Magnetic moments of MgFe6O8 (Fm-3m)

The starting structure is that of Cu6MnO8 (Fm-3m), with Cu replaced by Fe, and Mn replaced by Mg.

Method
VASP relaxed the atoms and the lattice in PBE+U, with PBE PAW potentials (O, Mg, Fe_pv), a 520 eV cutoff, Gaussian smearing of 0.05 eV, U = 5.3 eV on Fe d and 4×4×4 k-points along the computed cell's own vectors. r2SCAN was run once at that geometry, with no U, from the same starting spins. The spins are collinear and spin–orbit coupling is left out, so no moment has an orbital part. An atom's moment is the part within a sphere round it, so the atoms' moments needn't add up to the cell's. In a test, such moments on V to Ni lay typically 0.2 to 0.4 μB from measured ordered moments. In a test, a search of spin orders like the one below ended with antiparallel spins for three in four known antiferromagnets, and with parallel ones for seven in eight ferromagnets.

Computing times, on virtual CPUs of a shared Intel Xeon server
Method | k-points | Work | Runs | Total CPU time
PBE+U (VASP) | 4×4×4 | 1 cell of 15 atoms, relaxed | 5 | 2.1 h
r2SCAN (VASP) | 4×4×4 | 1 cell of 15 atoms, fixed geometry | 1 | 11 min
A total includes any relaxation, mostly from another method's geometry, and further runs for band edges, spin states, other properties or references, whose cells and meshes can differ.

A machine-learned potential finds that the relaxed structure, once disturbed, distorts and gains about 23 meV per atom or more. In a metal, r2SCAN tends to overstate moments. The PBE+U formation energy is against the pure elements, each relaxed by the same method but with no U on Fe. It includes the fitted corrections of Wang et al. (2021) that the Materials Project uses: −0.687 eV for each O and −2.256 eV for each Fe. In a test on known compounds, such values lay typically 0.05 eV per atom from measured enthalpies, and over 0.18 in one case of ten. It doesn't show whether the crystal is stable against other compounds.

Structure
The crystal is cubic, Fm-3m (No. 225), with a = 9.412 Å. These and the sites are of the conventional cell, and the computed one has 15 atoms.

Element | Site | Position | Spin moment in PBE+U (μB) | Spin moment in r2SCAN (μB)
O | 32f | 0.1410, 0.1410, 0.1410 | 0.00 | 0.12
Mg | 4a | 0, 0, 0 | 0.01 | 0.01
Fe | 24d | 0, 1/4, 1/4 | 3.61 | 3.45

Results
Property | Method and value
Net spin moment of the 15-atom cell | PBE+U gives 22.00 μB, r2SCAN gives 22.00 μB
Formation energy | PBE+U gives −1.592 eV/atom
Volume | PBE+U gives 13.90 Å³ per atom

In PBE+U the state given has parallel spins, and no gap or one of under 0.1 eV. Its spins started with sizes of 5 μB on Fe. The crystal was first relaxed from a start with parallel spins, and two other patterns of signs were then tried at that geometry. The first state is the one given. The nearest other had antiparallel spins that don't cancel, with a net moment of 14.00 μB for this cell, and lay 28 meV per atom of Fe above it. An order that wasn't tried may lie lower. The relaxation kept the symmetry of the atoms and their starting spins. Any distortions of under 0.02 Å were then averaged out.